Crystal record: RbBaHgBi (F-43m)

This crystal was derived from KBaHgBi (F-43m) by replacing K by Rb.

Method
r2SCAN: meta-GGA DFT (VASP), gave the structure
HSE06: hybrid DFT (VASP), at the r2SCAN geometry

Computing times, on virtual CPUs of a shared Intel Xeon server
Method | k-points | One run
r2SCAN (VASP) | 6×6×6 | not given
rSCAN (GPAW) | 6×6×6 | 2.5 min on 2 CPUs
MN15-L (VASP) | 6×6×6 | not given
HSE06 (VASP) | 3×3×3 | not given
HSEsol (VASP) | 3×3×3 | not given
One run is the wall time to compute the 4-atom cell from scratch, at fixed geometry with those k-points, plus any analysis of its bands, orbitals and charges, which differs between methods.

Spin-orbit coupling is left out of the properties listed below, though the crystal holds Bi and Hg. For the thermal conductivity, force constants were fitted to randomly displaced supercells, with k-meshes of their own, for the phonons' Boltzmann equation with three-phonon, four-phonon and isotope scattering. The crystal is perfect, ordered and at its 0 K volume, and conduction and scattering by electrons are left out. With r2SCAN or PBEsol, half of about 90 measured crystals came within a fifth and nine in ten within a factor of 2, not counting the softest and most anharmonic, for which no value is given. Heat that tunnels between modes is added, by Wigner's formula. Where no program gave Born charges under r2SCAN, PBEsol's were used, which in eleven tests changed a value by up to 4%. Where vibrations are sensitive to thermal motion, as here, PBEsol has typically come out a sixth too low. A random alloy can conduct several times less than an ordered one, and tens of times less if its masses differ widely.

Structure
data_RbBaHgBi
_symmetry_space_group_name_H-M 'F-43m'
_symmetry_Int_Tables_number 216
_cell_length_a 8.55
_cell_length_b 8.55
_cell_length_c 8.55
_cell_angle_alpha 90
_cell_angle_beta 90
_cell_angle_gamma 90
loop_
_atom_site_label
_atom_site_fract_x
_atom_site_fract_y
_atom_site_fract_z
Rb1 0 0 0
Ba1 0 0 0.5
Hg1 0.25 0.25 0.25
Bi1 0.25 0.25 0.75

Properties
Property | Method and value
Band gap (eV) | r2SCAN gives 0.94, HSE06 gives 1.06
Formation energy (eV/atom) | r2SCAN gives −0.729
Volume per atom (Å³) | r2SCAN gives 39.07
Mean lattice thermal conductivity at 300 K (W/(m K)) | r2SCAN gives 0.428

In r2SCAN the gap is indirect; the valence edge is mainly Bi p; the conduction edge is mainly Hg p and Ba d. Local-orbital PBEsol in the program SIESTA disagrees on the band gap, giving 0.62 eV. WC in the program Quantum ESPRESSO disagrees on the band gap, giving 0.62 eV.

Stability
At 0 K, r2SCAN finds no imaginary vibration at the zone centre, though PBEsol in the program GPAW finds a vibration that is very soft or unstable.